Relaxed structures: AlB4N4P

In AlB4N4P, one B atom in 16 (site 4 of 4) was replaced by Si or Zn. All runs used one cell of 40 atoms, in which the atoms and the lattice relaxed.

Si substituting for B (site 4 of 4) in AlB4N4P (R3m), 1 in 16, relaxed in PBE (VASP):
{"group": "R3m", "cell": {"a": 5.638, "c": 35.593}, "sites": [["Al", "3a", 0, 0, 0.6965], ["Al", "9b", 0.172, 0.3439, 0.0273], ["B", "3a", 0, 0, 0.2929], ["B", "3a", 0, 0, 0.5101], ["B", "3a", 0, 0, 0.9028], ["B", "9b", 0.0014, 0.5007, 0.2937], ["B", "9b", 0.0016, 0.5008, 0.5114], ["B", "9b", 0.0032, 0.5016, 0.0945], ["B", "9b", 0.167, 0.334, 0.2354], ["N", "3a", 0, 0, 0.0446], ["N", "3a", 0, 0, 0.2494], ["N", "3a", 0, 0, 0.6421], ["N", "3a", 0, 0, 0.8595], ["N", "9b", 0.0008, 0.5004, 0.0512], ["N", "9b", 0.0014, 0.5007, 0.2501], ["N", "9b", 0.167, 0.3341, 0.1915], ["N", "9b", 0.168, 0.3361, 0.9741], ["P", "3a", 0, 0, 0.4537], ["P", "9b", 0.0263, 0.5131, 0.456], ["Si", "3a", 0, 0, 0.0926]]}

Zn substituting for B (site 4 of 4) in AlB4N4P (R3m), 1 in 16, relaxed in PBE (VASP):
{"group": "R3m", "cell": {"a": 5.603, "c": 35.903}, "sites": [["Al", "3a", 0, 0, 0.1976], ["Al", "9b", 0.1747, 0.3493, 0.5265], ["B", "3a", 0, 0, 0.0107], ["B", "3a", 0, 0, 0.4032], ["B", "3a", 0, 0, 0.7922], ["B", "9b", 0.0004, 0.5002, 0.7939], ["B", "9b", 0.0017, 0.5009, 0.5951], ["B", "9b", 0.0026, 0.5013, 0.0121], ["B", "9b", 0.1673, 0.3345, 0.7356], ["N", "3a", 0, 0, 0.1427], ["N", "3a", 0, 0, 0.3602], ["N", "3a", 0, 0, 0.5372], ["N", "3a", 0, 0, 0.7489], ["N", "9b", 0.0018, 0.5009, 0.5522], ["N", "9b", 0.0023, 0.5011, 0.7503], ["N", "9b", 0.1678, 0.3356, 0.6919], ["N", "9b", 0.17, 0.3399, 0.4734], ["P", "3a", 0, 0, 0.9536], ["P", "9b", 0.0255, 0.5127, 0.9575], ["Zn", "3a", 0, 0, 0.5881]]}
